Crystal record: CrFeB4 (P6/mmm)

CrFeB4 was built from CrB2 (P6/mmm) by making a 2 + 2 superlattice of Cr and Mn (0001) planes, then replacing Mn by Fe.

We optimised the atoms and lattice with plane-wave PBEsol in our DFT code, keeping the symmetry. We then ran r2SCAN+SOC (VASP) on the result. For comparison we relaxed it with the hybrid HSE06 (our DFT code) and the machine-learned potential PET-OMat-S.

Computing times, on virtual CPUs of a shared AMD EPYC server
Method | k-points | One run
PBEsol (our DFT code) | 11×11×3 | 27 s on 1 CPU
r2SCAN+SOC (VASP) | 11×11×3 | not given
r2SCAN (GPAW) | 11×11×3 | not given
MS-PBEl (VASP) | 11×11×3 | not given
HSE06 (our DFT code) | 10×10×3 | 39 s on 8 CPUs
HSEsol (our DFT code) | 10×10×3 | 33 s on 8 CPUs
RPA@PBEsol (VASP) | n/a | not given
PET-OMat-S | n/a | under 1 s on 1 CPU
PBEsol+DMFT (w2dynamics) | 20×20×4 | not given
One run is the wall time to compute the 12-atom cell from scratch, at fixed geometry with those k-points, plus any analysis of its bands, orbitals and charges, which differs between methods. The RPA's time for a cell covers about twenty starts of its program, on the primitive cell and several k-meshes, which count as one run. DMFT's k-points and times are for primitive cells, which can have fewer atoms, and one run covers its bands and all the iterations of its loop.

HSE06 tends to make a metal's bands too wide and its moments too large, so a GGA is often nearer to measurement. The density of states is a broadened average over interpolated bands, and can be 20% or more from the value at the Fermi level itself. Bulk CrFeB4 was computed with parallel spins. At its relaxed geometry under PBEsol, the lower of two antiparallel starts ends within 15 meV per magnetic atom, so the true order is left open.

The crystal is hexagonal, P6/mmm (No. 191), with a = 2.985 Å, c = 11.345 Å. Its sites are B 2c (1/3, 2/3, 0), 4h (1/3, 2/3, 0.2412), 2d (1/3, 2/3, 1/2); Fe 2e (0, 0, 0.1120); Cr 2e (0, 0, 0.3662).

At 0 K, PBEsol finds no imaginary vibration at the zone centre. The RPA's numerical error is about 5 meV per atom in a crystal with a clear gap and 15 in one without (40 in a magnetic metal), or at times three times that, so it doesn't resolve smaller differences. Its formation energies count from magnetic elements whose own energies can be 0.1 to 0.2 eV per atom off. In RPA@PBEsol (VASP), at the PBEsol geometry and so with some strain energy, this crystal's formation energy from the elements is −0.132 eV/atom.

Property | Method and value
Formation energy (eV/atom) | PBEsol gives −0.256, PET-OMat-S gives −0.210
Spin moment per atom (μB) | PBEsol gives 0.31, HSE06 gives 0.97, r2SCAN+SOC gives 0.50
Volume per atom (Å³) | PBEsol gives 7.30, PET-OMat-S gives 7.43
Bulk modulus (GPa) | PBEsol gives 273, PET-OMat-S gives 249
Density of states within 0.4 eV of E_F (states/eV per atom) | PBEsol gives 0.63, HSE06 gives 0.19, r2SCAN+SOC gives 0.41
Shear modulus (GPa) | PBEsol gives 152, PET-OMat-S gives 139
Debye temperature from elasticity (K) | PBEsol gives 878, PET-OMat-S gives 843

It has no band gap in PBEsol, and the states at the Fermi level are mainly Cr d and Fe d. It has none in HSE06 or HSEsol either. Dynamical mean-field theory (PBEsol+DMFT in w2dynamics; U = 4.5 eV and J = 0.7 eV on Cr d; U = 6.6 eV and J = 0.82 eV on Fe d) describes the paramagnet at 600 K. Such results depend on U and J. The paramagnet is a metal whose quasiparticles are damped, so its mass enhancement is rough. It has a mass enhancement of 2.3 and unscreened d moments of up to 1.1 μB.